Hf2Mo (Cmcm)

Hf2Mo was modelled from Ta2Mo (Cmcm) by replacing Ta by Hf.

How was it computed?
Structure relaxed by r2SCAN in our DFT code. Relaxed separately: the hybrid HSE06 (our DFT code) and PBEsol (our DFT code).

Computing times, on virtual CPUs of a shared AMD EPYC server
Method | k-points | One run
r2SCAN (our DFT code) | 11×8×11 | 2.2 min on 1 CPU
r2SCAN (VASP) | 11×8×11 | not given
PBEsol (our DFT code) | 11×8×11 | 82 s on 1 CPU
SCAN (VASP) | 11×8×11 | not given
HSE06 (our DFT code) | 9×7×9 | 55 s on 12 CPUs
HSEsol+SOC (our DFT code) | 9×7×9 | 5 min on 16 CPUs
PBEsol+DMFT (w2dynamics) | 10×8×10 | not given
One run is the wall time to compute the 6-atom cell from scratch, at fixed geometry with those k-points, plus any analysis of its bands, orbitals and charges, which differs between methods. DMFT's k-points and times are for primitive cells, which can have fewer atoms, and one run covers its bands and all the iterations of its loop.

HSE06 tends to make a metal's bands too wide and its moments too large, so a GGA is often nearer to measurement. The density of states is a broadened average over interpolated bands, and can be 20% or more from the value at the Fermi level itself.

Where are the atoms?
The crystal is orthorhombic (Cmcm). Its primitive cell in JSON:
{"lattice_angstrom": [[3.3814, 0.0, 0.0], [0.0, 0.0, 4.928], [1.6907, -7.1097, 0.0]], "species": ["Mo", "Mo", "Hf", "Hf", "Hf", "Hf"], "fractional": [[0.421, 0.75, 0.158], [0.579, 0.25, 0.842], [0.0749, 0.75, 0.8503], [0.9251, 0.25, 0.1497], [0.7726, 0.75, 0.4548], [0.2274, 0.25, 0.5452]]}

What does the calculation predict?
Property | Method and value
Formation energy (eV/atom) | r2SCAN gives 0.011, HSE06 gives 0.049, PBEsol gives 0.002
Volume per atom (Å³) | r2SCAN gives 19.75, HSE06 gives 19.97, PBEsol gives 19.14
Bulk modulus (GPa) | HSE06 gives 127, PBEsol gives 135
Density of states at E_F (states/eV per atom) | r2SCAN gives 1.04, HSE06 gives 0.76, PBEsol gives 1.16
Shear modulus (GPa) | HSE06 gives 53, PBEsol gives 47
Debye temperature from elasticity (K) | HSE06 gives 253, PBEsol gives 238

It has no band gap in r2SCAN, and the states at the Fermi level are mainly Hf d and Mo d. It has none in HSE06 or HSEsol+SOC either. Dynamical mean-field theory (PBEsol+DMFT in w2dynamics; U = 3.2 eV and J = 0.53 eV on Mo d) describes the paramagnet at 600 K. Such results depend on U and J. The paramagnet is a Fermi liquid. It has a mass enhancement of 1.1 and no large unscreened d moment.

What is known of its stability?
At 0 K, r2SCAN finds no imaginary vibration at the zone centre.